Relaxed structures: LiAlS2

In LiAlS2, a fraction x of the Al atoms was replaced by Ga. Every composition used one cell of 8 atoms with 2 of these sites, and the atoms and the lattice relaxed.

LiAlS2 (I-42d), relaxed in PBEsol (GPAW):
{"group": "I-42d", "cell": {"a": 5.581, "c": 10.136}, "sites": [["Al", "4b", 0, 0, 0.5], ["Li", "4a", 0, 0, 0], ["S", "8d", 0.2243, 0.75, 0.625]]}

LiAlS2 (I-42d), relaxed in AM05 (VASP):
{"group": "I-42d", "cell": {"a": 5.59, "c": 10.172}, "sites": [["Al", "4b", 0, 0, 0.5], ["Li", "4a", 0, 0, 0], ["S", "8d", 0.2226, 0.75, 0.625]]}

LiAlS2 (I-42d), relaxed in r2SCAN (GPAW):
{"group": "I-42d", "cell": {"a": 5.584, "c": 10.204}, "sites": [["Al", "4b", 0, 0, 0.5], ["Li", "4a", 0, 0, 0], ["S", "8d", 0.2219, 0.75, 0.625]]}

LiAlS2 (I-42d), relaxed in SCAN+rVV10 (VASP):
{"group": "I-42d", "cell": {"a": 5.535, "c": 10.162}, "sites": [["Al", "4b", 0, 0, 0.5], ["Li", "4a", 0, 0, 0], ["S", "8d", 0.2243, 0.75, 0.625]]}

LiAlS2 (I-42d), relaxed in HSEsol (VASP):
{"group": "I-42d", "cell": {"a": 5.531, "c": 10.119}, "sites": [["Al", "4b", 0, 0, 0.5], ["Li", "4a", 0, 0, 0], ["S", "8d", 0.2241, 0.75, 0.625]]}

LiAlS2 (I-42d), relaxed in WC (SIESTA):
{"group": "I-42d", "cell": {"a": 5.601, "c": 10.141}, "sites": [["Al", "4b", 0, 0, 0.5], ["Li", "4a", 0, 0, 0], ["S", "8d", 0.2264, 0.75, 0.625]]}

LiGaS2 (I-42d), relaxed in r2SCAN (GPAW):
{"group": "I-42d", "cell": {"a": 5.597, "c": 10.304}, "sites": [["Ga", "4b", 0, 0, 0.5], ["Li", "4a", 0, 0, 0], ["S", "8d", 0.2288, 0.75, 0.625]]}

LiGaS2 (I-42d), relaxed in SCAN+rVV10 (VASP):
{"group": "I-42d", "cell": {"a": 5.552, "c": 10.215}, "sites": [["Ga", "4b", 0, 0, 0.5], ["Li", "4a", 0, 0, 0], ["S", "8d", 0.2304, 0.75, 0.625]]}

LiGaS2 (I-42d), relaxed in HSEsol (VASP):
{"group": "I-42d", "cell": {"a": 5.531, "c": 10.181}, "sites": [["Ga", "4b", 0, 0, 0.5], ["Li", "4a", 0, 0, 0], ["S", "8d", 0.2289, 0.75, 0.625]]}
